CdRhTe (F-43m)

This crystal was modelled from MnRhTe (F-43m) by replacing Mn by Cd.

PBEsol: plane-wave DFT (VASP), gave the structure
HSE06: hybrid DFT (VASP), at the PBEsol geometry
SevenNet-l3i5: machine-learned potential, relaxed for itself
r2SCAN: meta-GGA DFT (VASP), relaxed for itself

Computing times, on virtual CPUs of a shared AMD EPYC server
Method | k-points | One run
PBEsol (VASP) | 11×11×11 | not given
r2SCAN (VASP) | 11×11×11 | not given
HSE06 (VASP) | 10×10×10 | not given
RPA@PBEsol (VASP) | n/a | not given
SevenNet-l3i5 | n/a | under 1 s on 1 CPU
PBEsol+DMFT (w2dynamics) | 16×16×16 | 5.9 min on 8 CPUs
One run is the wall time to compute the 3-atom cell from scratch, at fixed geometry with those k-points, plus any analysis of its bands, orbitals and charges, which differs between methods. HSE06 (VASP) takes its exact exchange from every second k-point along each axis. The RPA's time for a cell covers about twenty starts of its program, on the primitive cell and several k-meshes, which count as one run. DMFT's k-points and times are for primitive cells, which can have fewer atoms, and one run covers its bands and all the iterations of its loop.

The Fermi velocity is from interpolated bands, which at times puts it 10 to 20% too low. HSE06 tends to make a metal's bands too wide and its moments too large, so a GGA is often nearer to measurement. The density of states is a broadened average over interpolated bands, and can be 20% or more from the value at the Fermi level itself.

Cubic, F-43m (No. 216), with a = 6.316 Å
Cd 4a (0, 0, 0)
Rh 4c (1/4, 1/4, 1/4)
Te 4b (0, 0, 1/2)

Property | PBEsol | HSE06 | SevenNet-l3i5 | r2SCAN
Formation energy (eV/atom) | −0.194 | n/a | −0.259 | −0.244
Volume per atom (Å³) | 21.00 | n/a | 22.03 | 21.56
Bulk modulus (GPa) | 109 | n/a | 86 | 102
Density of states at E_F (states/eV per atom) | 0.56 | 0.42 | n/a | 0.55
Shear modulus (GPa) | 21 | n/a | 16 | 19
Debye temperature from elasticity (K) | 185 | n/a | 162 | 179
Highest phonon at Γ (cm⁻¹) | 153 | n/a | 131 | 143
Mean Fermi velocity (10⁵ m/s) | 5.6 | 7.5 | n/a | 5.7

It has no band gap in PBEsol. It has none in HSE06 either. Dynamical mean-field theory (PBEsol+DMFT in w2dynamics; U = 4.5 eV and J = 0.67 eV on Rh d; a static U of 2 eV on Te p) describes the paramagnet at 600 K. Such results depend on U and J, and some true Mott insulators stay metals. The paramagnet is a Fermi liquid. It has a mass enhancement of 1.1 and no large unscreened d moment.

At 0 K, PBEsol finds no imaginary vibration at the zone centre. The RPA's numerical error is about 5 meV per atom in a crystal with a clear gap and 15 in one without (40 in a magnetic metal), or at times three times that, so it doesn't resolve smaller differences. In RPA@PBEsol (VASP), at the PBEsol geometry and so with some strain energy, this crystal's formation energy from the elements is −0.213 eV/atom.